Relaxed structures: PtSnTa2Se8

One point defect at a time was put into PtSnTa2Se8: Se vacancy (site 7 of 8); Ta vacancy (site 1 of 2); Ta vacancy (site 2 of 2). The perfect cell has 36 atoms. Its lattice was held, and the atoms relaxed.

PtSnTa2Se8 (P3m1), relaxed in r2SCAN+D3(BJ) (VASP):
{"group": "P3m1", "cell": {"a": 3.635, "c": 24.307}, "sites": [["Pt", "1a", 0, 0, 0.4966], ["Se", "1b", "1/3", "2/3", 0.1905], ["Se", "1b", "1/3", "2/3", 0.4411], ["Se", "1b", "1/3", "2/3", 0.6784], ["Se", "1b", "1/3", "2/3", 0.938], ["Se", "1c", "2/3", "1/3", 0.067], ["Se", "1c", "2/3", "1/3", 0.3196], ["Se", "1c", "2/3", "1/3", 0.5522], ["Se", "1c", "2/3", "1/3", 0.8132], ["Sn", "1a", 0, 0, 0.7458], ["Ta", "1a", 0, 0, 0.0025], ["Ta", "1a", 0, 0, 0.2551]]}

A neutral Se vacancy (site 7 of 8) in PtSnTa2Se8 (P3m1), 36-atom cell, relaxed in r2SCAN+D3(BJ) (VASP):
{"group": "P31m", "cell": {"a": 6.296, "c": 24.307}, "sites": [["Pt", "3c", 0, 0.6667, 0.5037], ["Se", "1a", 0, 0, 0.3229], ["Se", "1a", 0, 0, 0.5591], ["Se", "1a", 0, 0, 0.8081], ["Se", "2b", "1/3", "2/3", 0.0641], ["Se", "2b", "1/3", "2/3", 0.3225], ["Se", "2b", "1/3", "2/3", 0.5591], ["Se", "2b", "1/3", "2/3", 0.8092], ["Se", "3c", 0, 0.2957, 0.9333], ["Se", "3c", 0, 0.3321, 0.188], ["Se", "3c", 0, 0.3332, 0.6798], ["Se", "3c", 0, 0.3334, 0.4481], ["Sn", "3c", 0, 0.6672, 0.2553], ["Ta", "3c", 0, 0.5991, 0.993], ["Ta", "3c", 0, 0.6657, 0.7442]]}

A neutral Se vacancy (site 7 of 8) in PtSnTa2Se8 (P3m1), 36-atom cell, relaxed in rev-vdW-DF2 (VASP):
{"group": "P31m", "cell": {"a": 6.313, "c": 24.091}, "sites": [["Pt", "3c", 0, 0.6667, 0.5037], ["Se", "1a", 0, 0, 0.3265], ["Se", "1a", 0, 0, 0.5604], ["Se", "1a", 0, 0, 0.8081], ["Se", "2b", "1/3", "2/3", 0.0652], ["Se", "2b", "1/3", "2/3", 0.3261], ["Se", "2b", "1/3", "2/3", 0.5604], ["Se", "2b", "1/3", "2/3", 0.81], ["Se", "3c", 0, 0.2962, 0.9314], ["Se", "3c", 0, 0.3318, 0.1873], ["Se", "3c", 0, 0.3326, 0.6775], ["Se", "3c", 0, 0.3334, 0.4468], ["Sn", "3c", 0, 0.6671, 0.2567], ["Ta", "3c", 0, 0.5999, 0.9928], ["Ta", "3c", 0, 0.6638, 0.7433]]}

A neutral Ta vacancy (site 1 of 2) in PtSnTa2Se8 (P3m1), 36-atom cell, relaxed in r2SCAN+D3(BJ) (VASP):
{"group": "P31m", "cell": {"a": 6.296, "c": 24.307}, "sites": [["Pt", "1a", 0, 0, 0.5039], ["Pt", "2b", "1/3", "2/3", 0.5039], ["Se", "3c", 0, 0.3333, 0.3176], ["Se", "3c", 0, 0.3333, 0.5595], ["Se", "3c", 0, 0.3343, 0.8149], ["Se", "3c", 0, 0.3372, 0.0568], ["Se", "3c", 0, 0.6589, 0.9344], ["Se", "3c", 0, 0.6664, 0.1825], ["Se", "3c", 0, 0.6666, 0.4481], ["Se", "3c", 0, 0.667, 0.6854], ["Sn", "1a", 0, 0, 0.2497], ["Sn", "2b", "1/3", "2/3", 0.2499], ["Ta", "1a", 0, 0, 0.7504], ["Ta", "2b", "1/3", "2/3", 0.7501], ["Ta", "2b", "1/3", "2/3", 0.9966]]}

A neutral Ta vacancy (site 1 of 2) in PtSnTa2Se8 (P3m1), 36-atom cell, relaxed in rev-vdW-DF2 (VASP):
{"group": "P31m", "cell": {"a": 6.313, "c": 24.091}, "sites": [["Pt", "1a", 0, 0, 0.5037], ["Pt", "2b", "1/3", "2/3", 0.5037], ["Se", "3c", 0, 0.3328, 0.3185], ["Se", "3c", 0, 0.3333, 0.5606], ["Se", "3c", 0, 0.334, 0.0585], ["Se", "3c", 0, 0.3345, 0.8169], ["Se", "3c", 0, 0.6634, 0.935], ["Se", "3c", 0, 0.6655, 0.179], ["Se", "3c", 0, 0.6666, 0.4466], ["Se", "3c", 0, 0.667, 0.6845], ["Sn", "1a", 0, 0, 0.2481], ["Sn", "2b", "1/3", "2/3", 0.2487], ["Ta", "1a", 0, 0, 0.7509], ["Ta", "2b", "1/3", "2/3", 0.7506], ["Ta", "2b", "1/3", "2/3", 0.9973]]}

A neutral Ta vacancy (site 2 of 2) in PtSnTa2Se8 (P3m1), 36-atom cell, relaxed in r2SCAN+D3(BJ) (VASP):
{"group": "P31m", "cell": {"a": 6.296, "c": 24.307}, "sites": [["Pt", "1a", 0, 0, 0.5152], ["Pt", "2b", "1/3", "2/3", 0.5152], ["Se", "3c", 0, 0.3331, 0.0538], ["Se", "3c", 0, 0.3333, 0.3224], ["Se", "3c", 0, 0.3341, 0.5704], ["Se", "3c", 0, 0.3342, 0.8011], ["Se", "3c", 0, 0.6611, 0.6799], ["Se", "3c", 0, 0.666, 0.9243], ["Se", "3c", 0, 0.6666, 0.459], ["Se", "3c", 0, 0.6666, 0.1873], ["Sn", "1a", 0, 0, 0.2549], ["Sn", "2b", "1/3", "2/3", 0.255], ["Ta", "1a", 0, 0, 0.9889], ["Ta", "2b", "1/3", "2/3", 0.7419], ["Ta", "2b", "1/3", "2/3", 0.989]]}

A neutral Ta vacancy (site 2 of 2) in PtSnTa2Se8 (P3m1), 36-atom cell, relaxed in rev-vdW-DF2 (VASP):
{"group": "P31m", "cell": {"a": 6.313, "c": 24.091}, "sites": [["Pt", "1a", 0, 0, 0.5156], ["Pt", "2b", "1/3", "2/3", 0.5154], ["Se", "3c", 0, 0.3297, 0.8015], ["Se", "3c", 0, 0.333, 0.0555], ["Se", "3c", 0, 0.3333, 0.3241], ["Se", "3c", 0, 0.3347, 0.5721], ["Se", "3c", 0, 0.6632, 0.6786], ["Se", "3c", 0, 0.6658, 0.9232], ["Se", "3c", 0, 0.6666, 0.1849], ["Se", "3c", 0, 0.6668, 0.4578], ["Sn", "1a", 0, 0, 0.2545], ["Sn", "2b", "1/3", "2/3", 0.2546], ["Ta", "1a", 0, 0, 0.9893], ["Ta", "2b", "1/3", "2/3", 0.742], ["Ta", "2b", "1/3", "2/3", 0.9895]]}
